Orthorhombic Co7CuAg2 from first principles

This crystal was modelled from Co7Ag3 (Amm2; itself made from Co by substitution) by replacing 33.3% of the Ag by Cu in an ordered pattern.

Method
r2SCAN: meta-GGA DFT (VASP), gave the structure
PBEsol: plane-wave DFT (VASP), relaxed for itself
PET-OMat-S: machine-learned potential, relaxed for itself
optPBE-vdW: plane-wave DFT (VASP), at the r2SCAN geometry

Computing times, on virtual CPUs of a shared Intel Xeon server
Method | k-points | One run
r2SCAN (VASP) | 11×7×11 | not given
PBEsol (VASP) | 11×7×11 | not given
optPBE-vdW (VASP) | 11×7×11 | not given
PET-OMat-S | n/a | under 1 s on 1 CPU
PBEsol+DMFT (w2dynamics) | 14×8×14 | 37 min on 16 CPUs
One run is the wall time to compute the 10-atom cell from scratch, at fixed geometry with those k-points, plus any analysis of its bands, orbitals and charges, which differs between methods. DMFT's k-points and times are for primitive cells, which can have fewer atoms, and one run covers its bands and all the iterations of its loop.

r2SCAN tends to overstate a metal's moments. optPBE-vdW is a nonlocal van der Waals functional whose exchange was fitted to molecular dimers. The density of states is a broadened average over interpolated bands, and can be 20% or more from the value at the Fermi level itself. The spins were started parallel, and another order may lie lower.

Properties
Property | r2SCAN | PBEsol | PET-OMat-S | optPBE-vdW
Formation energy (eV/atom) | 0.200 | 0.219 | 0.209 | n/a
Spin moment per atom (μB) | 1.29 | 1.12 | n/a | 1.14
Volume per atom (Å³) | 12.55 | 11.95 | 12.63 | n/a
Bulk modulus (GPa) | n/a | n/a | 131 | n/a
Density of states within 0.4 eV of E_F (states/eV per atom) | 0.73 | 0.96 | n/a | 1.02

It has no band gap in r2SCAN, and the states at the Fermi level are mainly Co d. Dynamical mean-field theory (PBEsol+DMFT in w2dynamics; U = 7.3 eV and J = 0.88 eV on Co d) describes the paramagnet at 600 K. Such results depend on U and J. The paramagnet is a metal whose quasiparticles are damped, so its mass enhancement is rough. It has a mass enhancement of 2.8 and unscreened d moments of up to 1.2 μB.

Stability
At 0 K, PET-OMat-S finds no imaginary vibration in a supercell of 80 atoms. In r2SCAN it is unstable against its elements.

Structure
The crystal is orthorhombic (Amm2). Its primitive cell in POSCAR format:
Co7CuAg2
1.0
0 -2.627 0
4.0212 0 0
0 1.3135 11.8845
Co Cu Ag
7 1 2
Direct
0.9208 0 0.8417
0.4411 0.5 0.8822
0.8572 0.5 0.7143
0.742 0 0.4839
0.2673 0.5 0.5345
0.1579 0 0.3158
0.6815 0.5 0.3631
0.3313 0 0.6627
0.5196 0 0.0392
0.0813 0.5 0.1626